PrFe4Co2P6 (Cmcm)

The starting structure is that of YFe6Ge6 (Cmcm), with Y replaced by Pr, the Fe on one of its sites replaced by Co, and Ge replaced by P.

Method
VASP relaxed the atoms and the lattice in PBE, with PBE PAW potentials (P, Fe_pv, Co, Pr_3), a 520 eV cutoff, Gaussian smearing of 0.1 eV and 4×4×5 k-points along the computed cell's own vectors. The spins are collinear and spin–orbit coupling is left out, so no moment has an orbital part. An atom's moment is the part within a sphere round it, so the atoms' moments needn't add up to the cell's. In a test, a search of spin orders like the one below ended with antiparallel spins for three in four known antiferromagnets, and with parallel ones for seven in eight ferromagnets.

Computing times, on virtual CPUs of a shared Intel Xeon server
Method | k-points | Work | Runs | Total CPU time
PBE (VASP) | 4×4×5 | 1 cell of 26 atoms, relaxed | 5 | 8.7 h
A total includes any relaxation, mostly from another method's geometry, and further runs for band edges, spin states, other properties or references, whose cells and meshes can differ.

A machine-learned potential finds that the relaxed structure, once disturbed, distorts and gains about 34 meV per atom or more. The 4f electrons of Pr are frozen in the core, as in Pr³⁺, so no computed moment includes theirs. By Hund's rules the free ion has 3.2 μB, from spin and orbit together, and a crystal's field can lower that. The PBE formation energy is against the pure elements, each relaxed by the same method, and has no fitted corrections. In a test on known compounds, such values lay typically 0.05 eV per atom from measured enthalpies, and over 0.18 in one case of ten. It doesn't show whether the crystal is stable against other compounds.

Results
Property | Method and value
Net spin moment of the 26-atom cell, without the 4f electrons of Pr | PBE gives 0.01 μB
Formation energy | PBE gives −0.419 eV/atom
Volume | PBE gives 12.78 Å³ per atom

In PBE the state given has no atom with a moment of 0.1 μB or more, and no gap or one of under 0.1 eV. Its spins started with sizes of 3 μB on Fe and 2.5 μB on Co. The crystal was first relaxed from a start with parallel spins, and two other patterns of signs were then tried at that geometry. The first state is the one given. The nearest other had antiparallel spins that cancel, and lay within 1 meV per atom of Co or Fe of it, above or below. So small a difference leaves the true order open. The relaxation kept the symmetry of the atoms and their starting spins. Any distortions of under 0.02 Å were then averaged out.

Structure
The crystal is orthorhombic (Cmcm). Its 26-atom cell in fractional coordinates:
a, b, c = 9.918, 9.918, 5.01 Å; α, β, γ = 90°, 90°, 137.6°
P 0.9576 0.0424 0.75
P 0.0424 0.9576 0.25
P 0.4679 0.5321 0.75
P 0.5321 0.4679 0.25
P 0.7998 0.2002 0.75
P 0.2002 0.7998 0.25
P 0.2862 0.7138 0.75
P 0.7138 0.2862 0.25
P 0.4974 0.7988 0.25
P 0.7988 0.4974 0.75
P 0.5026 0.2012 0.75
P 0.2012 0.5026 0.25
Fe 0.5 0 0.5
Fe 0 0.5 0.5
Fe 0.5 0 0
Fe 0 0.5 0
Fe 0.5829 0.8335 0.75
Fe 0.8335 0.5829 0.25
Fe 0.4171 0.1665 0.25
Fe 0.1665 0.4171 0.75
Co 0.7543 0.7543 0.5
Co 0.7543 0.7543 0
Co 0.2457 0.2457 0.5
Co 0.2457 0.2457 0
Pr 0.8806 0.1194 0.25
Pr 0.1194 0.8806 0.75

Spin moments in μB, without the 4f electrons of Pr, in the same order of atoms:
PBE: 0.00 0.00 0.00 0.00 0.00 0.00 0.00 0.00 0.00 0.00 0.00 0.00 0.00 0.00 0.00 0.00 0.00 0.00 0.00 0.00 0.00 0.00 0.00 0.00 0.00 0.00